Computed properties of Pb2HfSnO6 (C2/m)

Pb2HfSnO6 was derived from Sr2HfSnO6 (C2/m; itself made from SrSnO3 by substitution) by replacing Sr by Pb.

Method
Structure relaxed by r2SCAN in our DFT code. Also run on that structure: the hybrid HSE06 (VASP). Relaxed separately: LDA (our DFT code).

Computing times, on virtual CPUs of a shared Intel Xeon (Granite Rapids) server
Method | k-points | One run
r2SCAN (our DFT code) | 6×6×6 | 66 s on 1 CPU
r2SCAN (GPAW) | 6×6×6 | not given
LDA (our DFT code) | 6×6×6 | 38 s on 1 CPU
LAK (VASP) | 6×6×6 | not given
HSE06 (VASP) | 3×3×3 | not given
One run is the wall time to compute the 10-atom cell from scratch, at fixed geometry with those k-points, plus any analysis of its bands, orbitals and charges, which differs between methods.

Spin-orbit coupling is left out of the properties listed below, though the crystal holds Pb.

Structure
data_Pb2HfSnO6
_symmetry_space_group_name_H-M 'C2/m'
_symmetry_Int_Tables_number 12
_cell_length_a 9.99
_cell_length_b 5.791
_cell_length_c 5.824
_cell_angle_alpha 90
_cell_angle_beta 125.62
_cell_angle_gamma 90
loop_
_atom_site_label
_atom_site_fract_x
_atom_site_fract_y
_atom_site_fract_z
O1 0.461 0.2491 0.2099
O2 0.251 0 0.6862
Pb1 0.2498 0 0.2349
Sn1 0 0.5 0
Hf1 0 0 0.5

Hf has 6 O at 2.07 to 2.09 Å; Sn has 6 O at 2.06 to 2.07 Å; Pb has 5 O at 2.62 to 2.63 Å.

Stability
At 0 K, LDA finds it unstable, with imaginary vibration at the zone centre (down to 32i cm⁻¹).

Properties
Band gap (eV): r2SCAN gives 2.83, HSE06 gives 3.45, LDA gives 2.26
Formation energy (eV/atom): r2SCAN gives −2.180, LDA gives −2.266
Volume per atom (Å³): r2SCAN gives 13.69, LDA gives 13.23
Bulk modulus (GPa): LDA gives 179
Harmonic-mean electron mass (m_e): r2SCAN gives 0.331, LDA gives 0.313
Harmonic-mean hole mass (m_e): r2SCAN gives 1.02, LDA gives 0.94

In r2SCAN the gap is indirect; the valence edge is mainly O p and Pb s; the conduction edge is mainly Pb p and O s.